Relaxed structures: LaScO3

Films of LaScO3 with (001) faces were cut to different thicknesses. Each has the bulk's composition, and bare surfaces. Indices refer to the conventional cell of the ordered crystal (Pnma). The in-plane lattice was held at the bulk's, and all atoms relaxed.

The (001) surface of LaScO3 (Pnma), 5.7 Å film, relaxed in PBE (VASP):
20
Lattice="5.8429 0 0 0 8.1505 0 0 0 18.1634" pbc="T T F"
O 1.038 0.189 6.785
O 1.038 3.886 6.785
O 2.726 6.113 7.335
La 0.281 6.113 7.423
La 5.813 2.038 7.635
Sc 2.782 4.132 7.822
Sc 2.782 8.094 7.822
O 3.212 2.038 8.059
O 4.771 4.394 8.586
O 4.771 7.831 8.586
O 1.849 4.394 9.577
O 1.849 7.831 9.577
O 0.291 2.038 10.104
Sc 5.704 4.132 10.341
Sc 5.704 8.094 10.341
La 2.892 2.038 10.528
La 3.203 6.113 10.74
O 5.648 6.113 10.828
O 3.959 0.189 11.378
O 3.959 3.886 11.378

The (001) surface of LaScO3 (Pnma), 8.6 Å film, relaxed in PBE (VASP):
30
Lattice="5.8429 0 0 0 8.1505 0 0 0 21.0137" pbc="T T F"
O 0.871 0.139 6.806
O 0.871 3.936 6.806
O 2.811 6.113 7.235
La 0.111 6.113 7.526
La 5.659 2.038 7.604
Sc 2.703 4.122 7.699
Sc 2.703 8.104 7.699
O 3.198 2.038 7.813
O 4.614 4.521 8.815
O 4.614 7.704 8.815
O 1.788 4.442 9.451
O 1.788 7.783 9.451
O 0.225 2.038 9.913
La 3.233 6.113 10.365
Sc 0 0 10.507
Sc 0 4.075 10.507
La 2.61 2.038 10.648
O 5.618 6.113 11.101
O 4.055 0.367 11.563
O 4.055 3.708 11.563
O 1.229 0.446 12.199
O 1.229 3.629 12.199
O 2.644 6.113 13.201
Sc 3.14 0.047 13.315
Sc 3.14 4.028 13.315
La 0.184 6.113 13.41
La 5.732 2.038 13.488
O 3.032 2.038 13.778
O 4.972 4.214 14.208
O 4.972 8.011 14.208

The (001) surface of LaScO3 (Pnma), 11.4 Å film, relaxed in PBE (VASP):
40
Lattice="5.8429 0 0 0 8.1505 0 0 0 23.8639" pbc="T T F"
O 0.872 0.074 6.818
O 0.872 4.001 6.818
O 3.23 6.113 7.069
La 5.616 6.113 7.379
La 5.675 2.038 7.603
Sc 2.698 4.153 7.682
Sc 2.698 8.073 7.682
O 3.175 2.038 7.78
O 4.64 4.439 8.836
O 4.64 7.787 8.836
O 1.891 4.422 9.475
O 1.891 7.804 9.475
O 0.301 2.038 9.858
Sc 0.053 0.001 10.482
Sc 0.053 4.074 10.482
La 3.267 6.113 10.451
La 2.743 2.038 10.558
O 5.7 6.113 11.074
O 4.208 0.503 11.691
O 4.208 3.573 11.691
O 1.286 0.503 12.173
O 1.286 3.573 12.173
O 2.779 6.113 12.79
La 5.664 2.038 13.306
Sc 2.974 0.001 13.382
Sc 2.974 4.074 13.382
La 0.345 6.113 13.413
O 3.222 2.038 14.005
O 4.812 4.422 14.389
O 4.812 7.804 14.389
O 1.718 4.439 15.028
O 1.718 7.787 15.028
O 0.254 2.038 16.084
Sc 5.619 4.153 16.182
Sc 5.619 8.073 16.182
La 2.754 2.038 16.261
La 2.694 6.113 16.484
O 0.309 6.113 16.795
O 3.794 0.074 17.046
O 3.794 4.001 17.046
